Relaxed structures: SiF4

In SiF4 at 6 GPa, every Si atom was replaced by Ge or Sn. Each began in the structure of SiF4, and the atoms and the lattice relaxed at 6 GPa within its symmetry.

SiF4 (I-43m), at 6 GPa, relaxed in r2SCAN+D3(BJ) (our DFT code):
{"group": "I-43m", "cell": {"a": 4.894}, "sites": [["F", "8c", 0.1835, 0.1835, 0.8165], ["Si", "2a", 0, 0, 0]]}

SiF4 (I-43m), at 6 GPa, relaxed in PBEsol+D3(BJ) (GPAW):
{"group": "I-43m", "cell": {"a": 4.901}, "sites": [["F", "8c", 0.1859, 0.1859, 0.8141], ["Si", "2a", 0, 0, 0]]}

GeF4 (I-43m), at 6 GPa, relaxed in r2SCAN+D3(BJ) (our DFT code):
{"group": "I-43m", "cell": {"a": 4.954}, "sites": [["F", "8c", 0.1965, 0.1965, 0.8035], ["Ge", "2a", 0, 0, 0]]}

GeF4 (I-43m), at 6 GPa, relaxed in rVV10 (our DFT code):
{"group": "I-43m", "cell": {"a": 5.011}, "sites": [["F", "8c", 0.198, 0.198, 0.802], ["Ge", "2a", 0, 0, 0]]}

GeF4 (I-43m), at 6 GPa, relaxed in PBEsol+D3(BJ) (GPAW):
{"group": "I-43m", "cell": {"a": 4.953}, "sites": [["F", "8c", 0.1996, 0.1996, 0.8004], ["Ge", "2a", 0, 0, 0]]}

GeF4 (I-43m), at 6 GPa, relaxed in HSE06+D3 (VASP):
{"group": "I-43m", "cell": {"a": 4.994}, "sites": [["F", "8c", 0.1947, 0.1947, 0.8053], ["Ge", "2a", 0, 0, 0]]}

SnF4 (I-43m), at 6 GPa, relaxed in r2SCAN+D3(BJ) (our DFT code) (doubtful):
{"group": "I-43m", "cell": {"a": 4.848}, "sites": [["F", "8c", 0.2314, 0.2314, 0.7686], ["Sn", "2a", 0, 0, 0]]}

SnF4 (I-43m), at 6 GPa, relaxed in rVV10 (our DFT code):
{"group": "I-43m", "cell": {"a": 4.952}, "sites": [["F", "8c", 0.2287, 0.2287, 0.7713], ["Sn", "2a", 0, 0, 0]]}

SnF4 (I-43m), at 6 GPa, relaxed in PBEsol+D3(BJ) (GPAW):
{"group": "I-43m", "cell": {"a": 4.848}, "sites": [["F", "8c", 0.2314, 0.2314, 0.7686], ["Sn", "2a", 0, 0, 0]]}

SnF4 (I-43m), at 6 GPa, relaxed in HSE06+D3 (VASP):
{"group": "I-43m", "cell": {"a": 4.887}, "sites": [["F", "8c", 0.2282, 0.2282, 0.7718], ["Sn", "2a", 0, 0, 0]]}
